Relaxed structures: Mg3Zn2O5

Biaxial strain was applied to Mg3Zn2O5 in the (0001) plane. Positive strain is tensile. Indices refer to the conventional cell of the ordered crystal (R-3m). On the cubic axes of the simpler crystal in which Mg and Zn aren't told apart, (0001) is of the type {111}. The atoms and the rest of the lattice relaxed, so that the only stress is the imposed one.

Mg3Zn2O5 (R-3m), relaxed in r2SCAN (VASP):
{"group": "R-3m", "cell": {"a": 2.994, "c": 36.535}, "sites": [["Mg", "3a", 0, 0, 0], ["Mg", "6c", 0, 0, 0.1997], ["O", "3b", 0, 0, 0.5], ["O", "6c", 0, 0, 0.1013], ["O", "6c", 0, 0, 0.301], ["Zn", "6c", 0, 0, 0.4002]]}

Mg3Zn2O5 (R-3m), relaxed in GAM (VASP):
{"group": "R-3m", "cell": {"a": 3.047, "c": 37.243}, "sites": [["Mg", "3a", 0, 0, 0], ["Mg", "6c", 0, 0, 0.1996], ["O", "3b", 0, 0, 0.5], ["O", "6c", 0, 0, 0.1016], ["O", "6c", 0, 0, 0.3011], ["Zn", "6c", 0, 0, 0.4002]]}

Mg3Zn2O5 (R-3m), -1.6% biaxial strain in the (0001) plane, relaxed in r2SCAN (VASP):
{"group": "R-3m", "cell": {"a": 2.946, "c": 36.854}, "sites": [["Mg", "3a", 0, 0, 0], ["Mg", "6c", 0, 0, 0.1996], ["O", "3b", 0, 0, 0.5], ["O", "6c", 0, 0, 0.1015], ["O", "6c", 0, 0, 0.3011], ["Zn", "6c", 0, 0, 0.4002]]}

Mg3Zn2O5 (R-3m), -1.6% biaxial strain in the (0001) plane, relaxed in PBEsol (VASP):
{"group": "R-3m", "cell": {"a": 2.953, "c": 36.881}, "sites": [["Mg", "3a", 0, 0, 0], ["Mg", "6c", 0, 0, 0.1997], ["O", "3b", 0, 0, 0.5], ["O", "6c", 0, 0, 0.1013], ["O", "6c", 0, 0, 0.301], ["Zn", "6c", 0, 0, 0.4001]]}

Mg3Zn2O5 (R-3m), -1.6% biaxial strain in the (0001) plane, relaxed in GAM (VASP):
{"group": "R-3m", "cell": {"a": 2.998, "c": 37.509}, "sites": [["Mg", "3a", 0, 0, 0], ["Mg", "6c", 0, 0, 0.1995], ["O", "3b", 0, 0, 0.5], ["O", "6c", 0, 0, 0.1017], ["O", "6c", 0, 0, 0.3012], ["Zn", "6c", 0, 0, 0.4003]]}

Mg3Zn2O5 (R-3m), -0.8% biaxial strain in the (0001) plane, relaxed in r2SCAN (VASP):
{"group": "R-3m", "cell": {"a": 2.97, "c": 36.693}, "sites": [["Mg", "3a", 0, 0, 0], ["Mg", "6c", 0, 0, 0.1997], ["O", "3b", 0, 0, 0.5], ["O", "6c", 0, 0, 0.1014], ["O", "6c", 0, 0, 0.301], ["Zn", "6c", 0, 0, 0.4002]]}

Mg3Zn2O5 (R-3m), -0.8% biaxial strain in the (0001) plane, relaxed in PBEsol (VASP):
{"group": "R-3m", "cell": {"a": 2.977, "c": 36.713}, "sites": [["Mg", "3a", 0, 0, 0], ["Mg", "6c", 0, 0, 0.1998], ["O", "3b", 0, 0, 0.5], ["O", "6c", 0, 0, 0.1012], ["O", "6c", 0, 0, 0.3009], ["Zn", "6c", 0, 0, 0.4001]]}

Mg3Zn2O5 (R-3m), -0.8% biaxial strain in the (0001) plane, relaxed in GAM (VASP):
{"group": "R-3m", "cell": {"a": 3.023, "c": 37.375}, "sites": [["Mg", "3a", 0, 0, 0], ["Mg", "6c", 0, 0, 0.1995], ["O", "3b", 0, 0, 0.5], ["O", "6c", 0, 0, 0.1017], ["O", "6c", 0, 0, 0.3012], ["Zn", "6c", 0, 0, 0.4002]]}

Mg3Zn2O5 (R-3m), +0.8% biaxial strain in the (0001) plane, relaxed in r2SCAN (VASP):
{"group": "R-3m", "cell": {"a": 3.018, "c": 36.379}, "sites": [["Mg", "3a", 0, 0, 0], ["Mg", "6c", 0, 0, 0.1998], ["O", "3b", 0, 0, 0.5], ["O", "6c", 0, 0, 0.1012], ["O", "6c", 0, 0, 0.301], ["Zn", "6c", 0, 0, 0.4001]]}

Mg3Zn2O5 (R-3m), +0.8% biaxial strain in the (0001) plane, relaxed in PBEsol (VASP):
{"group": "R-3m", "cell": {"a": 3.025, "c": 36.378}, "sites": [["Mg", "3a", 0, 0, 0], ["Mg", "6c", 0, 0, 0.1999], ["O", "3b", 0, 0, 0.5], ["O", "6c", 0, 0, 0.101], ["O", "6c", 0, 0, 0.3009], ["Zn", "6c", 0, 0, 0.4001]]}

Mg3Zn2O5 (R-3m), +0.8% biaxial strain in the (0001) plane, relaxed in GAM (VASP):
{"group": "R-3m", "cell": {"a": 3.071, "c": 37.113}, "sites": [["Mg", "3a", 0, 0, 0], ["Mg", "6c", 0, 0, 0.1996], ["O", "3b", 0, 0, 0.5], ["O", "6c", 0, 0, 0.1016], ["O", "6c", 0, 0, 0.3011], ["Zn", "6c", 0, 0, 0.4002]]}

Mg3Zn2O5 (R-3m), +1.6% biaxial strain in the (0001) plane, relaxed in r2SCAN (VASP):
{"group": "R-3m", "cell": {"a": 3.042, "c": 36.226}, "sites": [["Mg", "3a", 0, 0, 0], ["Mg", "6c", 0, 0, 0.1998], ["O", "3b", 0, 0, 0.5], ["O", "6c", 0, 0, 0.1012], ["O", "6c", 0, 0, 0.3009], ["Zn", "6c", 0, 0, 0.4001]]}

Mg3Zn2O5 (R-3m), +1.6% biaxial strain in the (0001) plane, relaxed in PBEsol (VASP):
{"group": "R-3m", "cell": {"a": 3.049, "c": 36.212}, "sites": [["Mg", "3a", 0, 0, 0], ["Mg", "6c", 0, 0, 0.2], ["O", "3b", 0, 0, 0.5], ["O", "6c", 0, 0, 0.1009], ["O", "6c", 0, 0, 0.3008], ["Zn", "6c", 0, 0, 0.4]]}

Mg3Zn2O5 (R-3m), +1.6% biaxial strain in the (0001) plane, relaxed in GAM (VASP):
{"group": "R-3m", "cell": {"a": 3.096, "c": 36.983}, "sites": [["Mg", "3a", 0, 0, 0], ["Mg", "6c", 0, 0, 0.1996], ["O", "3b", 0, 0, 0.5], ["O", "6c", 0, 0, 0.1015], ["O", "6c", 0, 0, 0.3011], ["Zn", "6c", 0, 0, 0.4002]]}

Mg3Zn2O5 (R-3m), +1.6% biaxial strain in the (0001) plane, other dimensions held, relaxed in r2SCAN (VASP):
{"group": "R-3m", "cell": {"a": 3.042, "c": 36.535}, "sites": [["Mg", "3a", 0, 0, 0], ["Mg", "6c", 0, 0, 0.1998], ["O", "3b", 0, 0, 0.5], ["O", "6c", 0, 0, 0.1012], ["O", "6c", 0, 0, 0.3009], ["Zn", "6c", 0, 0, 0.4001]]}

Mg3Zn2O5 (R-3m), +1.6% biaxial strain in the (0001) plane, other dimensions held, relaxed in PBEsol (VASP):
{"group": "R-3m", "cell": {"a": 3.049, "c": 36.545}, "sites": [["Mg", "3a", 0, 0, 0], ["Mg", "6c", 0, 0, 0.1999], ["O", "3b", 0, 0, 0.5], ["O", "6c", 0, 0, 0.1009], ["O", "6c", 0, 0, 0.3008], ["Zn", "6c", 0, 0, 0.4]]}

Mg3Zn2O5 (R-3m), +1.6% biaxial strain in the (0001) plane, other dimensions held, relaxed in GAM (VASP):
{"group": "R-3m", "cell": {"a": 3.096, "c": 37.242}, "sites": [["Mg", "3a", 0, 0, 0], ["Mg", "6c", 0, 0, 0.1996], ["O", "3b", 0, 0, 0.5], ["O", "6c", 0, 0, 0.1015], ["O", "6c", 0, 0, 0.3011], ["Zn", "6c", 0, 0, 0.4002]]}
